Computed properties of Zr2InGa (P4/mmm)

This crystal was modelled from Ti2InGa (P4/mmm) by replacing Ti by Zr.

How was it computed?
Structure relaxed by r2SCAN in our DFT code. Relaxed separately: the hybrid HSE06 (our DFT code), PBEsol (our DFT code) and the machine-learned potential PET-OMat-S.

Computing times, on virtual CPUs of a shared AMD EPYC server
Method | k-points | One run
r2SCAN (our DFT code) | 12×12×5 | 33 s on 1 CPU
r2SCAN (VASP) | 12×12×5 | not given
PBEsol (our DFT code) | 12×12×5 | 18 s on 1 CPU
r2SCAN+SOC (VASP) | 12×12×5 | not given
r2SCAN-L (VASP) | 12×12×5 | not given
MS2 (VASP) | 12×12×5 | not given
HSE06 (our DFT code) | 10×10×4 | 41 s on 2 CPUs
HISS (our DFT code) | 10×10×4 | 56 s on 2 CPUs
PET-OMat-S | n/a | under 1 s on 1 CPU
One run is the wall time to compute the 4-atom cell from scratch, at fixed geometry with those k-points, plus any analysis of its bands, orbitals and charges, which differs between methods.

The Fermi velocity is from interpolated bands, which at times puts it 10 to 20% too low. HSE06 tends to make a metal's bands too wide and its moments too large, so a GGA is often nearer to measurement. The density of states is a broadened average over interpolated bands, and can be 20% or more from the value at the Fermi level itself.

Where are the atoms?
The crystal is tetragonal (P4/mmm). Its primitive cell in POSCAR format:
Zr2InGa
1.0
3.084 0 0
0 3.084 0
0 0 8.5218
Zr Ga In
2 1 1
Direct
0 0 0.2728
0 0 0.7272
0.5 0.5 0.5
0.5 0.5 0

What is known of its stability?
At 0 K, r2SCAN finds no imaginary vibration at the zone centre.

What does the calculation predict?
Property | r2SCAN | HSE06 | PBEsol | PET-OMat-S
Formation energy (eV/atom) | −0.526 | −0.525 | −0.501 | −0.437
Volume per atom (Å³) | 20.26 | 20.22 | 19.67 | 20.54
Bulk modulus (GPa) | n/a | 107 | 110 | 96
Density of states at E_F (states/eV per atom) | 0.61 | 0.46 | 0.68 | n/a
Shear modulus (GPa) | n/a | 58 | 54 | 48
Debye temperature from elasticity (K) | n/a | 338 | 325 | 310
Highest phonon at Γ (cm⁻¹) | 222 | 220 | 224 | 211
Mean Fermi velocity (10⁵ m/s) | 4.5 | 5.8 | 4.2 | n/a

It has no band gap in r2SCAN, and the states at the Fermi level are mainly Zr d. It has none in HSE06 or HISS either.